Relaxed structures: InAlNSb

One point defect at a time was put into InAlNSb: N vacancy (next to 1 Al); Sb-on-In antisite (3-fold site). The perfect cell has 32 atoms. Its lattice was held, and the atoms relaxed.

InAlNSb (P3m1), relaxed in r2SCAN (VASP):
{"group": "P3m1", "cell": {"a": 3.935, "c": 12.985}, "sites": [["Al", "1a", 0, 0, 0.69], ["Al", "1b", "1/3", "2/3", 0.9894], ["In", "1a", 0, 0, 0.3017], ["In", "1b", "1/3", "2/3", 0.5058], ["N", "1a", 0, 0, 0.5469], ["N", "1b", "1/3", "2/3", 0.34], ["Sb", "1a", 0, 0, 0.0801], ["Sb", "1b", "1/3", "2/3", 0.7863]]}

InAlNSb (P3m1), relaxed in PBEsol (VASP):
{"group": "P3m1", "cell": {"a": 3.892, "c": 13.111}, "sites": [["Al", "1a", 0, 0, 0.3119], ["Al", "1c", "2/3", "1/3", 0.0118], ["In", "1a", 0, 0, 0.6973], ["In", "1c", "2/3", "1/3", 0.495], ["N", "1a", 0, 0, 0.4539], ["N", "1c", "2/3", "1/3", 0.6597], ["Sb", "1a", 0, 0, 0.9173], ["Sb", "1c", "2/3", "1/3", 0.2131]]}

A neutral N vacancy (next to 1 Al) in InAlNSb (P3m1), 32-atom cell, relaxed in r2SCAN (VASP):
{"group": "P3m1", "cell": {"a": 7.871, "c": 12.985}, "sites": [["Al", "1a", 0, 0, 0.3525], ["Al", "1b", "1/3", "2/3", 0.0088], ["Al", "3d", 0.0004, 0.5002, 0.3084], ["Al", "3d", 0.3299, 0.1649, 0.0134], ["In", "1a", 0, 0, 0.6951], ["In", "1b", "1/3", "2/3", 0.4918], ["In", "3d", 0.0007, 0.5003, 0.6947], ["In", "3d", 0.3375, 0.1687, 0.4892], ["N", "1b", "1/3", "2/3", 0.658], ["N", "3d", 0.0012, 0.5006, 0.4511], ["N", "3d", 0.3339, 0.167, 0.6564], ["Sb", "1a", 0, 0, 0.9168], ["Sb", "1b", "1/3", "2/3", 0.211], ["Sb", "3d", 0.3185, 0.1592, 0.2185], ["Sb", "3d", 0.5016, 0.0032, 0.9189]]}

A neutral N vacancy (next to 1 Al) in InAlNSb (P3m1), 32-atom cell, relaxed in PBEsol (VASP):
{"group": "P3m1", "cell": {"a": 7.784, "c": 13.111}, "sites": [["Al", "1a", 0, 0, 0.3594], ["Al", "1b", "1/3", "2/3", 0.0088], ["Al", "3d", 0.3298, 0.1649, 0.015], ["Al", "3d", 0.5003, 0.0006, 0.3104], ["In", "1a", 0, 0, 0.6935], ["In", "1b", "1/3", "2/3", 0.4922], ["In", "3d", 0.0005, 0.5003, 0.6933], ["In", "3d", 0.3358, 0.1679, 0.4896], ["N", "1b", "1/3", "2/3", 0.6574], ["N", "3d", 0.0019, 0.5009, 0.452], ["N", "3d", 0.3339, 0.1669, 0.6559], ["Sb", "1a", 0, 0, 0.9139], ["Sb", "1b", "1/3", "2/3", 0.2094], ["Sb", "3d", 0.3124, 0.1562, 0.2185], ["Sb", "3d", 0.5022, 0.0045, 0.9156]]}

A neutral Sb-on-In antisite (3-fold site) in InAlNSb (P3m1), 32-atom cell, relaxed in r2SCAN (VASP):
{"group": "P3m1", "cell": {"a": 7.871, "c": 12.985}, "sites": [["Al", "1a", 0, 0, 0.3094], ["Al", "1b", "1/3", "2/3", 0.0111], ["Al", "3d", 0.3369, 0.1684, 0.0104], ["Al", "3d", 0.5001, 0.0002, 0.3102], ["In", "1b", "1/3", "2/3", 0.4943], ["In", "3d", 0.3354, 0.1677, 0.4932], ["In", "3d", 0.501, 0.0021, 0.6994], ["N", "1a", 0, 0, 0.4523], ["N", "1b", "1/3", "2/3", 0.6603], ["N", "3d", 0, 0.5, 0.4534], ["N", "3d", 0.345, 0.1725, 0.6604], ["Sb", "1a", 0, 0, 0.6953], ["Sb", "1a", 0, 0, 0.923], ["Sb", "1b", "1/3", "2/3", 0.214], ["Sb", "3d", 0.0014, 0.5007, 0.9197], ["Sb", "3d", 0.3336, 0.1668, 0.2135]]}

A neutral Sb-on-In antisite (3-fold site) in InAlNSb (P3m1), 32-atom cell, relaxed in PBEsol (VASP):
{"group": "P3m1", "cell": {"a": 7.784, "c": 13.111}, "sites": [["Al", "1b", "1/3", "2/3", 0.3121], ["Al", "1c", "2/3", "1/3", 0.0121], ["Al", "3d", 0.1644, 0.3287, 0.0122], ["Al", "3d", 0.3331, 0.1666, 0.312], ["In", "1c", "2/3", "1/3", 0.4948], ["In", "3d", 0.1655, 0.3311, 0.4937], ["In", "3d", 0.3325, 0.1662, 0.6978], ["N", "1b", "1/3", "2/3", 0.454], ["N", "1c", "2/3", "1/3", 0.6597], ["N", "3d", 0.1622, 0.3243, 0.6595], ["N", "3d", 0.3338, 0.1669, 0.4542], ["Sb", "1b", "1/3", "2/3", 0.6954], ["Sb", "1b", "1/3", "2/3", 0.922], ["Sb", "1c", "2/3", "1/3", 0.213], ["Sb", "3d", 0.1667, 0.3334, 0.2131], ["Sb", "3d", 0.3346, 0.1673, 0.9166]]}
